Relaxed structures: CaF2

In CaF2, a fraction x of the F atoms was replaced by H. Every composition used one cell of 12 atoms with 8 of these sites, and the atoms and the lattice relaxed.

CaF2 (Pnma), relaxed in HSE06 (VASP):
{"group": "Pnma", "cell": {"a": 5.972, "b": 3.609, "c": 7.025}, "sites": [["Ca", "4c", 0.2494, 0.75, 0.3927], ["F", "4c", 0.0169, 0.75, 0.6617], ["F", "4c", 0.1418, 0.75, 0.0764]]}

CaF2 (Pnma), relaxed in N12 (VASP):
{"group": "Pnma", "cell": {"a": 5.888, "b": 3.565, "c": 6.933}, "sites": [["Ca", "4c", 0.2491, 0.75, 0.3933], ["F", "4c", 0.016, 0.75, 0.6612], ["F", "4c", 0.1417, 0.75, 0.0769]]}

Ca4H3F5 (Pm), relaxed in PBEsol (VASP):
{"group": "Pm", "cell": {"a": 5.874, "b": 3.527, "c": 6.865, "beta": 90.18}, "sites": [["Ca", "1a", 0.245, 0, 0.8829], ["Ca", "1a", 0.7424, 0, 0.6168], ["Ca", "1b", 0.2507, 0.5, 0.3916], ["Ca", "1b", 0.7549, 0.5, 0.1093], ["F", "1a", 0.9772, 0, 0.3383], ["F", "1b", 0.0273, 0.5, 0.6735], ["F", "1b", 0.143, 0.5, 0.0712], ["F", "1b", 0.528, 0.5, 0.8267], ["F", "1b", 0.6399, 0.5, 0.4271], ["H", "1a", 0.3574, 0, 0.5711], ["H", "1a", 0.4788, 0, 0.1624], ["H", "1a", 0.8554, 0, 0.9292]]}

Ca4H3F5 (Pm), relaxed in r2SCAN (VASP):
{"group": "Pm", "cell": {"a": 5.915, "b": 3.541, "c": 6.913, "beta": 90.24}, "sites": [["Ca", "1a", 0.2449, 0, 0.8821], ["Ca", "1a", 0.7422, 0, 0.618], ["Ca", "1b", 0.2508, 0.5, 0.3912], ["Ca", "1b", 0.7558, 0.5, 0.1107], ["F", "1a", 0.9758, 0, 0.3373], ["F", "1b", 0.0271, 0.5, 0.6731], ["F", "1b", 0.1436, 0.5, 0.0712], ["F", "1b", 0.528, 0.5, 0.8263], ["F", "1b", 0.6405, 0.5, 0.428], ["H", "1a", 0.3564, 0, 0.5708], ["H", "1a", 0.4789, 0, 0.162], ["H", "1a", 0.8561, 0, 0.9293]]}

Ca4H3F5 (Pm), relaxed in N12 (VASP):
{"group": "Pm", "cell": {"a": 5.856, "b": 3.523, "c": 6.831, "beta": 90.12}, "sites": [["Ca", "1a", 0.2452, 0, 0.8845], ["Ca", "1a", 0.7427, 0, 0.6151], ["Ca", "1b", 0.2505, 0.5, 0.3932], ["Ca", "1b", 0.7544, 0.5, 0.1073], ["F", "1a", 0.9799, 0, 0.3407], ["F", "1b", 0.0258, 0.5, 0.6732], ["F", "1b", 0.1425, 0.5, 0.072], ["F", "1b", 0.5264, 0.5, 0.8276], ["F", "1b", 0.6398, 0.5, 0.426], ["H", "1a", 0.3576, 0, 0.572], ["H", "1a", 0.4806, 0, 0.1602], ["H", "1a", 0.8548, 0, 0.9284]]}

CaHF (Pmc21), relaxed in HSE06 (VASP):
{"group": "Pmc2_1", "cell": {"a": 3.596, "b": 6.912, "c": 5.949}, "sites": [["Ca", "2a", 0, 0.1439, 0.7463], ["Ca", "2b", 0.5, 0.3629, 0.2547], ["F", "2a", 0, 0.1766, 0.3578], ["F", "2a", 0, 0.4206, 0.9764], ["H", "2b", 0.5, 0.0862, 0.0209], ["H", "2b", 0.5, 0.3221, 0.644]]}

CaHF (Pmc21), relaxed in PBEsol (VASP):
{"group": "Pmc2_1", "cell": {"a": 3.548, "b": 6.834, "c": 5.872}, "sites": [["Ca", "2a", 0, 0.1419, 0.7458], ["Ca", "2b", 0.5, 0.3655, 0.2556], ["F", "2a", 0, 0.1779, 0.3573], ["F", "2a", 0, 0.4228, 0.9736], ["H", "2b", 0.5, 0.0841, 0.0236], ["H", "2b", 0.5, 0.3204, 0.6441]]}

CaHF (Pmc21), relaxed in r2SCAN (VASP):
{"group": "Pmc2_1", "cell": {"a": 3.566, "b": 6.892, "c": 5.918}, "sites": [["Ca", "2a", 0, 0.1418, 0.7459], ["Ca", "2b", 0.5, 0.3666, 0.2562], ["F", "2a", 0, 0.1781, 0.3572], ["F", "2a", 0, 0.4237, 0.9735], ["H", "2b", 0.5, 0.0862, 0.0229], ["H", "2b", 0.5, 0.3205, 0.6442]]}

CaHF (Pmc21), relaxed in N12 (VASP):
{"group": "Pmc2_1", "cell": {"a": 3.544, "b": 6.797, "c": 5.857}, "sites": [["Ca", "2a", 0, 0.1431, 0.7454], ["Ca", "2b", 0.5, 0.3637, 0.255], ["F", "2a", 0, 0.1773, 0.3575], ["F", "2a", 0, 0.4211, 0.9753], ["H", "2b", 0.5, 0.0848, 0.0224], ["H", "2b", 0.5, 0.3212, 0.6445]]}

Ca2H3F (Pmc21), relaxed in PBEsol (VASP):
{"group": "Pmc2_1", "cell": {"a": 3.568, "b": 6.806, "c": 5.905}, "sites": [["Ca", "2a", 0, 0.1449, 0.7435], ["Ca", "2b", 0.5, 0.362, 0.2601], ["F", "2a", 0, 0.1744, 0.3578], ["H", "2a", 0, 0.4294, 0.9728], ["H", "2b", 0.5, 0.0887, 0.0194], ["H", "2b", 0.5, 0.3251, 0.6463]]}

Ca2H3F (Pmc21), relaxed in r2SCAN (VASP):
{"group": "Pmc2_1", "cell": {"a": 3.596, "b": 6.874, "c": 5.966}, "sites": [["Ca", "2a", 0, 0.1444, 0.7437], ["Ca", "2b", 0.5, 0.3619, 0.2597], ["F", "2a", 0, 0.1746, 0.3583], ["H", "2a", 0, 0.4267, 0.9729], ["H", "2b", 0.5, 0.0888, 0.0201], ["H", "2b", 0.5, 0.3249, 0.6453]]}

Ca2H3F (Pmc21), relaxed in N12 (VASP):
{"group": "Pmc2_1", "cell": {"a": 3.562, "b": 6.765, "c": 5.89}, "sites": [["Ca", "2a", 0, 0.146, 0.7434], ["Ca", "2b", 0.5, 0.3611, 0.2607], ["F", "2a", 0, 0.174, 0.358], ["H", "2a", 0, 0.4291, 0.973], ["H", "2b", 0.5, 0.0908, 0.018], ["H", "2b", 0.5, 0.3252, 0.6469]]}

CaH2 (Pnma), relaxed in HSE06 (VASP):
{"group": "Pnma", "cell": {"a": 5.903, "b": 3.569, "c": 6.766}, "sites": [["Ca", "4c", 0.2394, 0.25, 0.8898], ["H", "4c", 0.0256, 0.75, 0.6765], ["H", "4c", 0.1443, 0.75, 0.0724]]}

CaH2 (Pnma), relaxed in N12 (VASP):
{"group": "Pnma", "cell": {"a": 5.792, "b": 3.521, "c": 6.646}, "sites": [["Ca", "4c", 0.2387, 0.25, 0.8897], ["H", "4c", 0.0253, 0.75, 0.6797], ["H", "4c", 0.146, 0.75, 0.0718]]}
